Relaxed structures: Cd3ZnSe2Te2

In Cd3ZnSe2Te2, one Zn atom in 4 was replaced by Al, Cu or Ga. All runs used one cell of 32 atoms, in which the atoms and the lattice relaxed.

Al substituting for Zn in Cd3ZnSe2Te2 (P3m1), 1 in 4, relaxed in r2SCAN:
{"group": "P3m1", "cell": {"a": 8.86, "c": 14.484}, "sites": [["Al", "1a", 0, 0, 0.5005], ["Cd", "1a", 0, 0, 0.0022], ["Cd", "1c", "2/3", "1/3", 0.2679], ["Cd", "1c", "2/3", "1/3", 0.7297], ["Cd", "3d", 0.0016, 0.5008, 0.9973], ["Cd", "3d", 0.1644, 0.3289, 0.7261], ["Cd", "3d", 0.169, 0.3379, 0.2729], ["Se", "1a", 0, 0, 0.3319], ["Se", "1c", "2/3", "1/3", 0.5459], ["Se", "3d", 0.1609, 0.3218, 0.5418], ["Se", "3d", 0.5011, 0.0022, 0.3292], ["Te", "1a", 0, 0, 0.8072], ["Te", "1c", "2/3", "1/3", 0.0724], ["Te", "3d", 0.0027, 0.5014, 0.8023], ["Te", "3d", 0.1672, 0.3345, 0.0769], ["Zn", "3d", 0.5056, 0.0111, 0.4987]]}

Al substituting for Zn in Cd3ZnSe2Te2 (P3m1), 1 in 4, relaxed in PBE:
{"group": "P3m1", "cell": {"a": 8.957, "c": 14.619}, "sites": [["Al", "1a", 0, 0, 0.501], ["Cd", "1a", 0, 0, 0.0027], ["Cd", "1c", "2/3", "1/3", 0.2669], ["Cd", "1c", "2/3", "1/3", 0.7318], ["Cd", "3d", 0.0017, 0.5008, 0.9975], ["Cd", "3d", 0.1641, 0.3282, 0.7269], ["Cd", "3d", 0.1688, 0.3376, 0.2723], ["Se", "1a", 0, 0, 0.332], ["Se", "1c", "2/3", "1/3", 0.5474], ["Se", "3d", 0.1602, 0.3203, 0.5423], ["Se", "3d", 0.5011, 0.0022, 0.3285], ["Te", "1a", 0, 0, 0.8075], ["Te", "1c", "2/3", "1/3", 0.0714], ["Te", "3d", 0.0033, 0.5017, 0.8022], ["Te", "3d", 0.1673, 0.3346, 0.0763], ["Zn", "3d", 0.5066, 0.0133, 0.4981]]}

Cu substituting for Zn in Cd3ZnSe2Te2 (P3m1), 1 in 4, spin-polarized, relaxed in r2SCAN:
{"group": "P3m1", "cell": {"a": 8.754, "c": 14.527}, "sites": [["Cd", "1a", 0, 0, 0.9954], ["Cd", "1c", "2/3", "1/3", 0.2751], ["Cd", "1c", "2/3", "1/3", 0.7218], ["Cd", "3d", 0.1648, 0.3295, 0.2744], ["Cd", "3d", 0.1673, 0.3346, 0.7212], ["Cd", "3d", 0.5, 0.0001, 0.9977], ["Cu", "1a", 0, 0, 0.5015], ["Se", "1a", 0, 0, 0.3352], ["Se", "1c", "2/3", "1/3", 0.5416], ["Se", "3d", 0.0009, 0.5004, 0.3301], ["Se", "3d", 0.1664, 0.3329, 0.5413], ["Te", "1a", 0, 0, 0.803], ["Te", "1c", "2/3", "1/3", 0.0782], ["Te", "3d", 0.1661, 0.3322, 0.0776], ["Te", "3d", 0.5001, 0.0001, 0.8047], ["Zn", "3d", 0.0072, 0.5036, 0.5001]]}

Cu substituting for Zn in Cd3ZnSe2Te2 (P3m1), 1 in 4, spin-polarized, relaxed in PBE:
{"group": "P3m1", "cell": {"a": 8.83, "c": 14.696}, "sites": [["Cd", "1a", 0, 0, 0.9952], ["Cd", "1c", "2/3", "1/3", 0.2758], ["Cd", "1c", "2/3", "1/3", 0.7216], ["Cd", "3d", 0.1639, 0.3279, 0.2733], ["Cd", "3d", 0.1676, 0.3352, 0.7215], ["Cd", "3d", 0.5004, 0.0008, 0.9975], ["Cu", "1a", 0, 0, 0.5016], ["Se", "1a", 0, 0, 0.3351], ["Se", "1c", "2/3", "1/3", 0.5421], ["Se", "3d", 0.0017, 0.5008, 0.3299], ["Se", "3d", 0.1655, 0.331, 0.5425], ["Te", "1a", 0, 0, 0.8031], ["Te", "1c", "2/3", "1/3", 0.0785], ["Te", "3d", 0.1663, 0.3326, 0.0767], ["Te", "3d", 0.5003, 0.0006, 0.805], ["Zn", "3d", 0.008, 0.504, 0.5003]]}

Ga substituting for Zn in Cd3ZnSe2Te2 (P3m1), 1 in 4, spin-polarized, relaxed in r2SCAN:
{"group": "P3m1", "cell": {"a": 8.862, "c": 14.444}, "sites": [["Cd", "1a", 0, 0, 0.9946], ["Cd", "1c", "2/3", "1/3", 0.2714], ["Cd", "1c", "2/3", "1/3", 0.7241], ["Cd", "3d", 0.0006, 0.5003, 0.9998], ["Cd", "3d", 0.1669, 0.3338, 0.2719], ["Cd", "3d", 0.1689, 0.3377, 0.7274], ["Ga", "1a", 0, 0, 0.5079], ["Se", "1a", 0, 0, 0.3313], ["Se", "1c", "2/3", "1/3", 0.5411], ["Se", "3d", 0.1741, 0.3482, 0.5435], ["Se", "3d", 0.5002, 0.0005, 0.328], ["Te", "1a", 0, 0, 0.7998], ["Te", "1c", "2/3", "1/3", 0.0757], ["Te", "3d", 0.1655, 0.3311, 0.0756], ["Te", "3d", 0.5011, 0.0022, 0.8048], ["Zn", "3d", 0.0029, 0.5014, 0.498]]}

Ga substituting for Zn in Cd3ZnSe2Te2 (P3m1), 1 in 4, spin-polarized, relaxed in PBE:
{"group": "P3m1", "cell": {"a": 8.955, "c": 14.596}, "sites": [["Cd", "1a", 0, 0, 0.9961], ["Cd", "1c", "2/3", "1/3", 0.2708], ["Cd", "1c", "2/3", "1/3", 0.7252], ["Cd", "3d", 0.0002, 0.5001, 0.9996], ["Cd", "3d", 0.1674, 0.3348, 0.2709], ["Cd", "3d", 0.1684, 0.3367, 0.7286], ["Ga", "1a", 0, 0, 0.5057], ["Se", "1a", 0, 0, 0.3288], ["Se", "1c", "2/3", "1/3", 0.5422], ["Se", "3d", 0.1729, 0.3458, 0.5445], ["Se", "3d", 0.5003, 0.0005, 0.3279], ["Te", "1a", 0, 0, 0.8012], ["Te", "1c", "2/3", "1/3", 0.0752], ["Te", "3d", 0.1659, 0.3319, 0.0749], ["Te", "3d", 0.501, 0.002, 0.8047], ["Zn", "3d", 0.0018, 0.5009, 0.4982]]}
